Relaxed structures: ScIrBi

Films of ScIrBi with (110) faces were cut to different thicknesses. Each has the bulk's composition, and bare surfaces. The in-plane lattice was held at the bulk's, and all atoms relaxed.

ScIrBi (F-43m), relaxed in LDA (SIESTA):
{"group": "F-43m", "cell": {"a": 6.37}, "sites": [["Bi", "4b", 0, 0, 0.5], ["Ir", "4c", 0.25, 0.25, 0.25], ["Sc", "4a", 0, 0, 0]]}

The (110) surface of ScIrBi (F-43m), 4.5 Å film, relaxed in r2SCAN (VASP):
6
Lattice="6.4488 0 0 0 4.56 0 0 0 15.2619" pbc="T T F"
Bi 6.41 2.28 6.248
Sc 3.289 2.28 6.721
Ir 4.811 0 6.793
Sc 0.064 0 8.541
Ir 1.587 2.28 8.469
Bi 3.185 0 9.013

The (110) surface of ScIrBi (F-43m), 4.5 Å film, relaxed in PBEsol (VASP):
6
Lattice="6.4067 0 0 0 4.5302 0 0 0 15.2619" pbc="T T F"
Bi 6.366 2.265 6.254
Sc 3.268 2.265 6.72
Ir 4.782 0 6.796
Sc 0.064 0 8.542
Ir 1.578 2.265 8.466
Bi 3.162 0 9.008

The (110) surface of ScIrBi (F-43m), 4.5 Å film, relaxed in LDA (SIESTA):
6
Lattice="6.3704 0 0 0 4.5046 0 0 0 15.2619" pbc="T T F"
Bi 6.35 2.252 6.177
Ir 4.72 0 6.82
Sc 3.263 2.252 6.788
Ir 1.535 2.252 8.442
Sc 0.078 0 8.474
Bi 3.165 0 9.085

The (110) surface of ScIrBi (F-43m), 6.8 Å film, relaxed in r2SCAN (VASP):
9
Lattice="6.4488 0 0 0 4.56 0 0 0 17.5237" pbc="T T F"
Bi 6.444 2.28 6.332
Ir 4.874 0 6.645
Sc 3.298 2.28 6.646
Bi 3.129 0 8.762
Sc 6.333 0 8.762
Ir 1.61 2.28 8.762
Ir 4.874 0 10.879
Sc 3.298 2.28 10.878
Bi 6.444 2.28 11.191

The (110) surface of ScIrBi (F-43m), 6.8 Å film, relaxed in PBEsol (VASP):
9
Lattice="6.4067 0 0 0 4.5302 0 0 0 17.5237" pbc="T T F"
Bi 0.004 2.265 6.355
Ir 4.839 0 6.651
Sc 3.282 2.265 6.656
Bi 3.104 0 8.762
Sc 6.284 0 8.762
Ir 1.59 2.265 8.762
Ir 4.839 0 10.872
Sc 3.282 2.265 10.868
Bi 0.004 2.265 11.168

The (110) surface of ScIrBi (F-43m), 6.8 Å film, relaxed in LDA (SIESTA):
9
Lattice="6.3704 0 0 0 4.5046 0 0 0 17.5237" pbc="T T F"
Bi 0.061 2.252 6.337
Ir 4.793 0 6.677
Sc 3.294 2.252 6.699
Bi 3.035 0 8.762
Sc 6.193 0 8.762
Ir 1.551 2.252 8.762
Ir 4.793 0 10.847
Sc 3.294 2.252 10.825
Bi 0.061 2.252 11.187

The (110) surface of ScIrBi (F-43m), 9.0 Å film, relaxed in r2SCAN (VASP):
12
Lattice="6.4488 0 0 0 4.56 0 0 0 19.7856" pbc="T T F"
Bi 0.016 2.28 6.298
Ir 4.873 0 6.677
Sc 3.344 2.28 6.675
Ir 1.558 2.28 8.632
Sc 6.38 0 8.713
Bi 3.175 0 8.844
Bi 6.399 2.28 10.942
Sc 3.155 2.28 11.073
Ir 4.782 0 11.154
Sc 0.12 0 13.111
Ir 1.649 2.28 13.109
Bi 3.241 0 13.487

The (110) surface of ScIrBi (F-43m), 9.0 Å film, relaxed in PBEsol (VASP):
12
Lattice="6.4067 0 0 0 4.5302 0 0 0 19.7856" pbc="T T F"
Bi 0.018 2.265 6.321
Ir 4.84 0 6.696
Sc 3.325 2.265 6.695
Ir 1.549 2.265 8.64
Sc 6.337 0 8.722
Bi 3.15 0 8.854
Bi 6.354 2.265 10.931
Ir 4.753 0 11.146
Sc 3.134 2.265 11.064
Sc 0.121 0 13.091
Ir 1.637 2.265 13.089
Bi 3.222 0 13.464

The (110) surface of ScIrBi (F-43m), 9.0 Å film, relaxed in LDA (SIESTA):
12
Lattice="6.3704 0 0 0 4.5046 0 0 0 19.7856" pbc="T T F"
Bi 0.071 2.252 6.269
Ir 4.792 0 6.728
Sc 3.325 2.252 6.751
Ir 1.528 2.252 8.63
Sc 6.286 0 8.675
Bi 3.109 0 8.892
Bi 6.295 2.252 10.894
Sc 3.101 2.252 11.11
Ir 4.713 0 11.156
Sc 0.14 0 13.034
Ir 1.607 2.252 13.058
Bi 3.256 0 13.516

The (110) surface of ScIrBi (F-43m), 11.3 Å film, relaxed in r2SCAN (VASP):
15
Lattice="6.4488 0 0 0 4.56 0 0 0 22.0475" pbc="T T F"
Bi 0.017 2.28 6.312
Ir 4.883 0 6.645
Sc 3.346 2.28 6.663
Ir 1.585 2.28 8.648
Sc 6.377 0 8.711
Bi 3.162 0 8.812
Ir 4.81 0 11.024
Sc 3.205 2.28 11.024
Bi 6.448 2.28 11.024
Bi 3.162 0 13.236
Sc 6.377 0 13.336
Ir 1.585 2.28 13.399
Ir 4.883 0 15.402
Sc 3.346 2.28 15.384
Bi 0.017 2.28 15.735

The (110) surface of ScIrBi (F-43m), 11.3 Å film, relaxed in PBEsol (VASP):
15
Lattice="6.4067 0 0 0 4.5302 0 0 0 22.0475" pbc="T T F"
Bi 0.022 2.265 6.339
Ir 4.849 0 6.672
Sc 3.325 2.265 6.693
Sc 6.333 0 8.725
Ir 1.571 2.265 8.667
Bi 3.138 0 8.828
Ir 4.782 0 11.024
Bi 0.005 2.265 11.024
Sc 3.188 2.265 11.024
Bi 3.138 0 13.219
Sc 6.333 0 13.323
Ir 1.571 2.265 13.381
Ir 4.849 0 15.375
Sc 3.325 2.265 15.355
Bi 0.022 2.265 15.708

The (110) surface of ScIrBi (F-43m), 11.3 Å film, relaxed in LDA (SIESTA):
15
Lattice="6.3704 0 0 0 4.5046 0 0 0 22.0475" pbc="T T F"
Bi 0.075 2.252 6.3
Ir 4.801 0 6.71
Sc 3.329 2.252 6.756
Sc 6.265 0 8.706
Ir 1.544 2.252 8.664
Bi 3.087 0 8.861
Ir 4.759 0 11.024
Bi 0.03 2.252 11.024
Sc 3.198 2.252 11.024
Bi 3.087 0 13.187
Sc 6.265 0 13.342
Ir 1.544 2.252 13.383
Ir 4.801 0 15.338
Sc 3.329 2.252 15.292
Bi 0.075 2.252 15.747
